Tetragonal CuInSn from first principles

The starting structure is that of In (I4/mmm), with 1/3 of the In replaced by Sn and 1/3 of the In replaced by Cu in one ordered arrangement.

The geometry is from PBEsol (GPAW, 550 eV cutoff) under symmetry constraints. Values from the machine-learned potential PET-OMat-S follow a separate relaxation.

Computing times, on virtual CPUs of a shared server
Method | k-points | One run
PBEsol (GPAW) | 12×12×12 | 4.3 min on 2 CPUs
r2SCAN+D3(BJ) (GPAW) | 12×12×12 | 13 min on 2 CPUs
PET-OMat-S | n/a | under 1 s on 1 CPU
One run is the wall time to compute the 3-atom cell from scratch, at fixed geometry with those k-points, plus any analysis of its bands, orbitals and charges, which differs between methods.

A machine-learned potential finds that this structure, once disturbed, distorts and gains at least 41 meV per atom. The density of states is a broadened average over interpolated bands, and can be 20% or more from the value at the Fermi level itself. The Fermi velocity is from interpolated bands, which at times puts it 10 to 20% too low.

The crystal is tetragonal (I4mm). Its primitive cell in POSCAR format:
CuInSn
1.0
2.2238 2.2238 0
-2.2238 2.2238 0
2.2238 0 6.0903
Cu In Sn
1 1 1
Direct
0.6678 0.3322 0.6644
0.3091 0.6909 0.3819
0.0231 0.9769 0.9537

Formation energy (eV/atom): PBEsol gives 0.076, PET-OMat-S gives 0.082
Volume per atom (Å³): PBEsol gives 20.08, PET-OMat-S gives 21.37
Density of states at E_F (states/eV per atom): PBEsol gives 0.42
Mean Fermi velocity (10⁵ m/s): PBEsol gives 10.8

It has no band gap in PBEsol.

At 0 K, PET-OMat-S finds almost no stiffness against one strain. In PBEsol it is unstable against its elements.